Ta3NbTi2C6 (P3m1)

The starting structure is that of TaC (Fm-3m), with 1/3 of the Ta replaced by Ti and 1/6 of the Ta replaced by Nb in one ordered arrangement.

How was it computed?
Structure relaxed by r2SCAN in our DFT code. Relaxed separately: the hybrid HSE06 (our DFT code).

Computing times, on virtual CPUs of a shared AMD EPYC server
Method | k-points | One run
r2SCAN (our DFT code) | 11×11×2 | 32 s on 1 CPU
OFR2 (VASP) | 11×11×2 | not given
TPSS (VASP) | 11×11×2 | not given
HSE06 (our DFT code) | 10×10×2 | 59 s on 4 CPUs
HISS (our DFT code) | 10×10×2 | 56 s on 4 CPUs
PBEsol+DMFT (w2dynamics) | 14×14×2 | not given
One run is the wall time to compute the 12-atom cell from scratch, at fixed geometry with those k-points, plus any analysis of its bands, orbitals and charges, which differs between methods. DMFT's k-points and times are for primitive cells, which can have fewer atoms, and one run covers its bands and all the iterations of its loop.

The formation energy's elemental references include diamond-cubic C. The resistivity is only the part that phonons cause in a perfect, ordered crystal, by the Boltzmann equation with harmonic phonons and no thermal expansion. In tests, half of 74 compounds measured 1.1 to 2 times r2SCAN's value, or 1.2 to 2.1 times PBEsol's, in part from their defects. A quarter measured more, carbides often several times as much, and a few about a third less than was computed. Spin-orbit coupling is left out, and can matter with Ta: in tests with Ta, W, Re, Ir and Pt, leaving it out put the resistivity 4 to 36% low. The mean over directions is the inverse of the mean conductivity, and is near a polycrystal's value. HSE06 tends to make a metal's bands too wide and its moments too large, so a GGA is often nearer to measurement.

What does the calculation predict?
Property | Method and value
Formation energy (eV/atom) | r2SCAN gives −0.870, HSE06 gives −0.864
Volume per atom (Å³) | r2SCAN gives 10.83, HSE06 gives 10.69
Resistivity from phonons at 300 K (mean over directions), in μΩ cm | r2SCAN gives 22.7

It has no band gap in r2SCAN, and the states at the Fermi level are mainly Ta d, Ti d and C p. It has none in HSE06 or HISS either. Dynamical mean-field theory (PBEsol+DMFT in w2dynamics; U = 3 eV and J = 0.48 eV on Nb d; U = 3.7 eV and J = 0.57 eV on Ti d) describes the paramagnet at 600 K. Such results depend on U and J. The paramagnet is a Fermi liquid. It has a mass enhancement of 1.0 and no large unscreened d moment.

What is known of its stability?
At 0 K, r2SCAN finds no imaginary vibration in a supercell of 600 atoms.

Where are the atoms?
The crystal is trigonal (P3m1). Its primitive cell in extended XYZ format, in Å:
12
Lattice="3.1309 0 0 -1.5654 2.7114 0 0 0 15.309" pbc="T T T"
C 1.565 0.904 1.274
C 0 0 3.893
C 0 1.808 6.382
C 1.565 0.904 8.934
C 0 0 11.437
C 0 1.808 14.009
Ti 1.565 0.904 5.12
Ti 0 1.808 10.188
Nb 0 1.808 2.597
Ta 0 0 0.003
Ta 0 0 7.661
Ta 1.565 0.904 12.702